Relaxed structures: HfZr3Pb2As2

The Zr and Hf atoms of HfZr3Pb2As2 were arranged in different patterns on the sites that they share. All patterns used one cell of 16 atoms with 8 of these sites, and the atoms and the lattice relaxed.

HfZr3Pb2As2 (P3m1), relaxed in r2SCAN:
{"group": "P3m1", "cell": {"a": 3.841, "c": 14.251}, "sites": [["As", "1c", "2/3", "1/3", 0.104], ["As", "1c", "2/3", "1/3", 0.6093], ["Hf", "1a", 0, 0, 0.0028], ["Pb", "1a", 0, 0, 0.3571], ["Pb", "1b", "1/3", "2/3", 0.8591], ["Zr", "1a", 0, 0, 0.7134], ["Zr", "1b", "1/3", "2/3", 0.2088], ["Zr", "1b", "1/3", "2/3", 0.5053]]}

HfZr3Pb2As2 (P3m1), relaxed in PBEsol:
{"group": "P3m1", "cell": {"a": 3.738, "c": 14.607}, "sites": [["As", "1c", "2/3", "1/3", 0.105], ["As", "1c", "2/3", "1/3", 0.6087], ["Hf", "1a", 0, 0, 0.0047], ["Pb", "1a", 0, 0, 0.3572], ["Pb", "1b", "1/3", "2/3", 0.8588], ["Zr", "1a", 0, 0, 0.7111], ["Zr", "1b", "1/3", "2/3", 0.2079], ["Zr", "1b", "1/3", "2/3", 0.5064]]}

HfZr3Pb2As2 (P-3m1), P-3m1 order with 17% unlike pairs, relaxed in PBEsol:
{"group": "P-3m1", "cell": {"a": 3.737, "c": 29.229}, "sites": [["As", "1a", 0, 0, 0], ["As", "1b", 0, 0, 0.5], ["As", "2c", 0, 0, 0.2516], ["Hf", "2d", "1/3", "2/3", 0.3018], ["Pb", "2d", "1/3", "2/3", 0.1257], ["Pb", "2d", "1/3", "2/3", 0.6252], ["Zr", "2d", "1/3", "2/3", 0.4489], ["Zr", "2d", "1/3", "2/3", 0.7998], ["Zr", "2d", "1/3", "2/3", 0.9487]]}

HfZr3Pb2As2 (P-6m2), relaxed in PBEsol:
{"group": "P-6m2", "cell": {"a": 3.737, "c": 29.219}, "sites": [["As", "2h", "1/3", "2/3", 0.1258], ["As", "2h", "1/3", "2/3", 0.3739], ["Hf", "2g", 0, 0, 0.3238], ["Pb", "1a", 0, 0, 0], ["Pb", "1b", 0, 0, 0.5], ["Pb", "2i", "2/3", "1/3", 0.2508], ["Zr", "2g", 0, 0, 0.177], ["Zr", "2i", "2/3", "1/3", 0.0747], ["Zr", "2i", "2/3", "1/3", 0.4254]]}

HfZr3Pb2As2 (P-3m1), P-3m1 order with 0% unlike pairs, relaxed in r2SCAN:
{"group": "P-3m1", "cell": {"a": 3.843, "c": 28.476}, "sites": [["As", "1a", 0, 0, 0], ["As", "1b", 0, 0, 0.5], ["As", "2c", 0, 0, 0.252], ["Hf", "2d", "1/3", "2/3", 0.5511], ["Pb", "2d", "1/3", "2/3", 0.377], ["Pb", "2d", "1/3", "2/3", 0.874], ["Zr", "2d", "1/3", "2/3", 0.052], ["Zr", "2d", "1/3", "2/3", 0.2], ["Zr", "2d", "1/3", "2/3", 0.696]]}

HfZr3Pb2As2 (P-3m1), P-3m1 order with 0% unlike pairs, relaxed in PBEsol:
{"group": "P-3m1", "cell": {"a": 3.736, "c": 29.241}, "sites": [["As", "1a", 0, 0, 0], ["As", "1b", 0, 0, 0.5], ["As", "2c", 0, 0, 0.2514], ["Hf", "2d", "1/3", "2/3", 0.5504], ["Pb", "2d", "1/3", "2/3", 0.3765], ["Pb", "2d", "1/3", "2/3", 0.8743], ["Zr", "2d", "1/3", "2/3", 0.0512], ["Zr", "2d", "1/3", "2/3", 0.2003], ["Zr", "2d", "1/3", "2/3", 0.6974]]}
